Relaxed structures: In3GaAsPSb2

Biaxial strain was applied to In3GaAsPSb2 in the (001) plane. Positive strain is tensile. Indices refer to the conventional cell of the ordered crystal (Cm). The atoms and the rest of the lattice relaxed, so that the only stress is the imposed one.

In3GaAsPSb2 (Cm), relaxed in BEEF-vdW (VASP):
{"group": "Cm", "cell": {"a": 14.708, "b": 4.446, "c": 7.722, "beta": 99.99}, "sites": [["As", "2a", 0.2475, 0.5, 0.2494], ["Ga", "2a", 0.4247, 0, 0.8092], ["In", "2a", 0.1938, 0, 0.0532], ["In", "2a", 0.1989, 0.5, 0.5771], ["In", "2a", 0.4327, 0.5, 0.3093], ["P", "2a", 0.2587, 0, 0.7526], ["Sb", "2a", 0, 0.5, 0.5177], ["Sb", "2a", 0.4938, 0.5, 0.9814]]}

In3GaAsPSb2 (Cm), relaxed in HISS (our DFT code):
{"group": "Cm", "cell": {"a": 14.334, "b": 4.333, "c": 7.517, "beta": 99.96}, "sites": [["As", "2a", 0.2472, 0.5, 0.2491], ["Ga", "2a", 0.4259, 0, 0.8097], ["In", "2a", 0.1934, 0, 0.054], ["In", "2a", 0.1985, 0.5, 0.5763], ["In", "2a", 0.4324, 0.5, 0.3099], ["P", "2a", 0.2585, 0, 0.7524], ["Sb", "2a", 0.0001, 0.5, 0.5163], ["Sb", "2a", 0.494, 0.5, 0.9822]]}

In3GaAsPSb2 (Cm), -0.5% biaxial strain in the (001) plane, relaxed in r2SCAN (our DFT code):
{"group": "Cm", "cell": {"a": 14.373, "b": 4.342, "c": 7.61, "beta": 99.7}, "sites": [["As", "2a", 0.2466, 0.5, 0.2499], ["Ga", "2a", 0.4256, 0, 0.8088], ["In", "2a", 0.1939, 0, 0.0541], ["In", "2a", 0.1991, 0.5, 0.5768], ["In", "2a", 0.432, 0.5, 0.3085], ["P", "2a", 0.2588, 0, 0.7531], ["Sb", "2a", 0.0001, 0.5, 0.5171], ["Sb", "2a", 0.4939, 0.5, 0.9817]]}

In3GaAsPSb2 (Cm), -0.5% biaxial strain in the (001) plane, relaxed in PBEsol (our DFT code):
{"group": "Cm", "cell": {"a": 14.308, "b": 4.324, "c": 7.572, "beta": 99.72}, "sites": [["As", "2a", 0.2466, 0.5, 0.25], ["Ga", "2a", 0.4255, 0, 0.8091], ["In", "2a", 0.194, 0, 0.0539], ["In", "2a", 0.1991, 0.5, 0.5771], ["In", "2a", 0.4322, 0.5, 0.3084], ["P", "2a", 0.2583, 0, 0.7529], ["Sb", "2a", 0.0001, 0.5, 0.5172], ["Sb", "2a", 0.4942, 0.5, 0.9816]]}

In3GaAsPSb2 (Cm), -0.5% biaxial strain in the (001) plane, relaxed in HISS (our DFT code):
{"group": "Cm", "cell": {"a": 14.263, "b": 4.313, "c": 7.541, "beta": 99.7}, "sites": [["As", "2a", 0.247, 0.5, 0.2499], ["Ga", "2a", 0.426, 0, 0.8091], ["In", "2a", 0.1936, 0, 0.0545], ["In", "2a", 0.1986, 0.5, 0.5767], ["In", "2a", 0.4326, 0.5, 0.3091], ["P", "2a", 0.2583, 0, 0.753], ["Sb", "2a", 0.494, 0.5, 0.9819], ["Sb", "2a", 0.5, 0, 0.5158]]}

In3GaAsPSb2 (Cm), -0.5% biaxial strain in the (001) plane, relaxed in LDA (CP2K):
{"group": "Cm", "cell": {"a": 14.197, "b": 4.293, "c": 7.516, "beta": 99.73}, "sites": [["As", "2a", 0.2466, 0.5, 0.2499], ["Ga", "2a", 0.426, 0, 0.8092], ["In", "2a", 0.1937, 0, 0.0537], ["In", "2a", 0.1988, 0.5, 0.5769], ["In", "2a", 0.4324, 0.5, 0.3086], ["P", "2a", 0.2585, 0, 0.7529], ["Sb", "2a", 0, 0.5, 0.517], ["Sb", "2a", 0.494, 0.5, 0.9818]]}

In3GaAsPSb2 (Cm), -1% biaxial strain in the (001) plane, relaxed in r2SCAN (our DFT code):
{"group": "Cm", "cell": {"a": 14.301, "b": 4.321, "c": 7.636, "beta": 99.43}, "sites": [["As", "2a", 0.2463, 0.5, 0.2504], ["Ga", "2a", 0.4258, 0, 0.8084], ["In", "2a", 0.1941, 0, 0.0543], ["In", "2a", 0.1992, 0.5, 0.5769], ["In", "2a", 0.4322, 0.5, 0.3079], ["P", "2a", 0.2586, 0, 0.7535], ["Sb", "2a", 0.4939, 0.5, 0.9816], ["Sb", "2a", 0.4999, 0, 0.5169]]}

In3GaAsPSb2 (Cm), -1% biaxial strain in the (001) plane, relaxed in PBEsol (our DFT code):
{"group": "Cm", "cell": {"a": 14.236, "b": 4.303, "c": 7.599, "beta": 99.45}, "sites": [["As", "2a", 0.2463, 0.5, 0.2505], ["Ga", "2a", 0.4256, 0, 0.8087], ["In", "2a", 0.1942, 0, 0.054], ["In", "2a", 0.1992, 0.5, 0.5772], ["In", "2a", 0.4324, 0.5, 0.3078], ["P", "2a", 0.2582, 0, 0.7532], ["Sb", "2a", 0.4941, 0.5, 0.9815], ["Sb", "2a", 0.5, 0, 0.517]]}

In3GaAsPSb2 (Cm), -1% biaxial strain in the (001) plane, relaxed in HISS (our DFT code):
{"group": "Cm", "cell": {"a": 14.192, "b": 4.291, "c": 7.565, "beta": 99.44}, "sites": [["As", "2a", 0.2467, 0.5, 0.2504], ["Ga", "2a", 0.4262, 0, 0.8087], ["In", "2a", 0.1937, 0, 0.0547], ["In", "2a", 0.1987, 0.5, 0.5769], ["In", "2a", 0.4327, 0.5, 0.3085], ["P", "2a", 0.2582, 0, 0.7534], ["Sb", "2a", 0.4939, 0.5, 0.9817], ["Sb", "2a", 0.4998, 0, 0.5157]]}

In3GaAsPSb2 (Cm), -1% biaxial strain in the (001) plane, relaxed in LDA (CP2K):
{"group": "Cm", "cell": {"a": 14.125, "b": 4.271, "c": 7.543, "beta": 99.46}, "sites": [["As", "2a", 0.2463, 0.5, 0.2504], ["Ga", "2a", 0.4261, 0, 0.8088], ["In", "2a", 0.1939, 0, 0.054], ["In", "2a", 0.1989, 0.5, 0.5771], ["In", "2a", 0.4326, 0.5, 0.308], ["P", "2a", 0.2583, 0, 0.7533], ["Sb", "2a", 0.494, 0.5, 0.9817], ["Sb", "2a", 0.4999, 0, 0.5168]]}

In3GaAsPSb2 (Cm), -1.5% biaxial strain in the (001) plane, relaxed in r2SCAN (our DFT code):
{"group": "Cm", "cell": {"a": 14.229, "b": 4.299, "c": 7.663, "beta": 99.17}, "sites": [["As", "2a", 0.2461, 0.5, 0.251], ["Ga", "2a", 0.4259, 0, 0.808], ["In", "2a", 0.1943, 0, 0.0546], ["In", "2a", 0.1993, 0.5, 0.5771], ["In", "2a", 0.4323, 0.5, 0.3072], ["P", "2a", 0.2584, 0, 0.7539], ["Sb", "2a", 0.4938, 0.5, 0.9814], ["Sb", "2a", 0.4998, 0, 0.5167]]}

In3GaAsPSb2 (Cm), -1.5% biaxial strain in the (001) plane, relaxed in PBEsol (our DFT code):
{"group": "Cm", "cell": {"a": 14.164, "b": 4.281, "c": 7.627, "beta": 99.18}, "sites": [["As", "2a", 0.246, 0.5, 0.2511], ["Ga", "2a", 0.4258, 0, 0.8083], ["In", "2a", 0.1945, 0, 0.0543], ["In", "2a", 0.1993, 0.5, 0.5774], ["In", "2a", 0.4325, 0.5, 0.3071], ["P", "2a", 0.258, 0, 0.7537], ["Sb", "2a", 0.4941, 0.5, 0.9814], ["Sb", "2a", 0.4998, 0, 0.5168]]}

In3GaAsPSb2 (Cm), -1.5% biaxial strain in the (001) plane, relaxed in LDA (VASP):
{"group": "Cm", "cell": {"a": 14.046, "b": 4.245, "c": 7.563, "beta": 99.17}, "sites": [["As", "2a", 0.246, 0.5, 0.2512], ["Ga", "2a", 0.4259, 0, 0.8082], ["In", "2a", 0.1943, 0, 0.0544], ["In", "2a", 0.1993, 0.5, 0.5775], ["In", "2a", 0.4326, 0.5, 0.307], ["P", "2a", 0.2581, 0, 0.7539], ["Sb", "2a", 0.4941, 0.5, 0.9813], ["Sb", "2a", 0.4999, 0, 0.5166]]}

In3GaAsPSb2 (Cm), -1.5% biaxial strain in the (001) plane, relaxed in BEEF-vdW (VASP):
{"group": "Cm", "cell": {"a": 14.488, "b": 4.379, "c": 7.798, "beta": 99.21}, "sites": [["As", "2a", 0.2467, 0.5, 0.251], ["Ga", "2a", 0.4251, 0, 0.8081], ["In", "2a", 0.1943, 0, 0.054], ["In", "2a", 0.1992, 0.5, 0.5778], ["In", "2a", 0.4331, 0.5, 0.3074], ["P", "2a", 0.2582, 0, 0.7537], ["Sb", "2a", 0.4938, 0.5, 0.981], ["Sb", "2a", 0.4996, 0, 0.517]]}

In3GaAsPSb2 (Cm), -1.5% biaxial strain in the (001) plane, relaxed in HISS (our DFT code):
{"group": "Cm", "cell": {"a": 14.12, "b": 4.27, "c": 7.589, "beta": 99.19}, "sites": [["As", "2a", 0.2465, 0.5, 0.2509], ["Ga", "2a", 0.4263, 0, 0.8083], ["In", "2a", 0.1939, 0, 0.055], ["In", "2a", 0.1988, 0.5, 0.577], ["In", "2a", 0.4329, 0.5, 0.3079], ["P", "2a", 0.258, 0, 0.7538], ["Sb", "2a", 0.4939, 0.5, 0.9816], ["Sb", "2a", 0.4997, 0, 0.5155]]}

In3GaAsPSb2 (Cm), -1.5% biaxial strain in the (001) plane, other dimensions held, relaxed in r2SCAN (our DFT code):
{"group": "Cm", "cell": {"a": 14.228, "b": 4.299, "c": 7.582, "beta": 99.81}, "sites": [["As", "2a", 0.2461, 0.5, 0.2502], ["Ga", "2a", 0.4258, 0, 0.8088], ["In", "2a", 0.1942, 0, 0.0537], ["In", "2a", 0.1993, 0.5, 0.5766], ["In", "2a", 0.4321, 0.5, 0.3079], ["P", "2a", 0.2585, 0, 0.7532], ["Sb", "2a", 0, 0.5, 0.5177], ["Sb", "2a", 0.494, 0.5, 0.982]]}

In3GaAsPSb2 (Cm), -1.5% biaxial strain in the (001) plane, other dimensions held, relaxed in PBEsol (our DFT code):
{"group": "Cm", "cell": {"a": 14.164, "b": 4.281, "c": 7.542, "beta": 99.85}, "sites": [["As", "2a", 0.246, 0.5, 0.2503], ["Ga", "2a", 0.4256, 0, 0.809], ["In", "2a", 0.1943, 0, 0.0534], ["In", "2a", 0.1992, 0.5, 0.5768], ["In", "2a", 0.4323, 0.5, 0.3078], ["P", "2a", 0.258, 0, 0.7529], ["Sb", "2a", 0.0001, 0.5, 0.5178], ["Sb", "2a", 0.4943, 0.5, 0.9819]]}

In3GaAsPSb2 (Cm), -1.5% biaxial strain in the (001) plane, other dimensions held, relaxed in HISS (our DFT code):
{"group": "Cm", "cell": {"a": 14.12, "b": 4.27, "c": 7.513, "beta": 99.82}, "sites": [["As", "2a", 0.2464, 0.5, 0.2502], ["Ga", "2a", 0.426, 0, 0.8089], ["In", "2a", 0.194, 0, 0.0541], ["In", "2a", 0.1989, 0.5, 0.5765], ["In", "2a", 0.4325, 0.5, 0.3083], ["P", "2a", 0.258, 0, 0.7531], ["Sb", "2a", 0.4941, 0.5, 0.9822], ["Sb", "2a", 0.5, 0, 0.5167]]}

In3GaAsPSb2 (Cm), -1.5% biaxial strain in the (001) plane, other dimensions held, relaxed in LDA (CP2K):
{"group": "Cm", "cell": {"a": 14.054, "b": 4.25, "c": 7.487, "beta": 99.85}, "sites": [["As", "2a", 0.246, 0.5, 0.2502], ["Ga", "2a", 0.4261, 0, 0.8092], ["In", "2a", 0.194, 0, 0.0532], ["In", "2a", 0.199, 0.5, 0.5767], ["In", "2a", 0.4325, 0.5, 0.308], ["P", "2a", 0.2582, 0, 0.7529], ["Sb", "2a", 0.4941, 0.5, 0.9821], ["Sb", "2a", 0.5, 0, 0.5176]]}
